Relaxed structures: CdSn2CuO4

In CdSn2CuO4 at 1 GPa, every Sn atom was replaced by Ge or Pb. Each began in the structure of CdSn2CuO4, and the atoms and the lattice relaxed at 1 GPa within its symmetry.

CdGe2CuO4 (P4mm), at 1 GPa, relaxed in rev-vdW-DF2 (VASP):
{"group": "P4mm", "cell": {"a": 3.823, "c": 7.556}, "sites": [["Cd", "1b", 0.5, 0.5, 0.3864], ["Cu", "1a", 0, 0, 0.574], ["Ge", "1a", 0, 0, 0.1139], ["Ge", "1b", 0.5, 0.5, 0.8557], ["O", "2c", 0, 0.5, 0.5364], ["O", "2c", 0, 0.5, 0.9986]]}

CdPb2CuO4 (P4mm), at 1 GPa, relaxed in rev-vdW-DF2 (VASP):
{"group": "P4mm", "cell": {"a": 3.996, "c": 8.301}, "sites": [["Cd", "1b", 0.5, 0.5, 0.413], ["Cu", "1a", 0, 0, 0.5565], ["O", "2c", 0, 0.5, 0.5282], ["O", "2c", 0, 0.5, 0.9976], ["Pb", "1a", 0, 0, 0.1356], ["Pb", "1b", 0.5, 0.5, 0.8433]]}
